Crystal record: Eu2SrIrO6 (Fm-3m)

This crystal was modelled from Ba2SrIrO6 (Fm-3m) by replacing Ba by Eu.

Method
Structure relaxed by PBEsol in the program VASP. Relaxed separately: the machine-learned potential MACE-MPA-0.

Computing times, on virtual CPUs of a shared server
Method | k-points | One run
PBEsol (VASP) | 6×6×6 | 5.1 min on 4 CPUs
MACE-MPA-0 | n/a | under 1 s on 1 CPU
One run is the wall time to compute the 10-atom cell from scratch, at fixed geometry with those k-points, plus any analysis of its bands, orbitals and charges, which differs between methods.

A machine-learned potential finds that this structure, once disturbed, distorts and gains at least 243 meV per atom. The density of states is a broadened average over interpolated bands, and can be 20% or more from the value at the Fermi level itself. The orbitals' densities at the program's own Fermi level add up to more than the PBEsol density of states. Two such values in three are over 10% too low, and some by half. PBEsol often misses the gap of magnetic compounds like this one. PBEsol: Without U the 4f levels lie too near the Fermi level. The spins were started parallel, and another order may lie lower.

Properties
Property | Method and value
Formation energy (eV/atom) | PBEsol gives −2.032, MACE-MPA-0 gives −2.086
Spin moment per atom (μB) | PBEsol gives 1.40
Volume per atom (Å³) | PBEsol gives 14.60, MACE-MPA-0 gives 15.34
Density of states at E_F (states/eV per atom) | PBEsol gives 1.54

It has no band gap in PBEsol, and the states at the Fermi level are mainly Eu f.

Stability
At 0 K, MACE-MPA-0 finds it unstable, with imaginary vibration at the zone centre (down to 239i cm⁻¹).

Structure
The crystal is cubic (Fm-3m). Its primitive cell in extended XYZ format, in Å:
10
Lattice="0 4.1792 4.1792 4.1792 0 4.1792 4.1792 4.1792 0" pbc="T T T"
O 2.264 4.179 4.179
O 4.179 6.094 4.179
O 4.179 4.179 2.264
O 4.179 4.179 6.094
O 4.179 2.264 4.179
O 6.094 4.179 4.179
Sr 0 0 0
Eu 6.269 6.269 6.269
Eu 2.09 2.09 2.09
Ir 4.179 4.179 4.179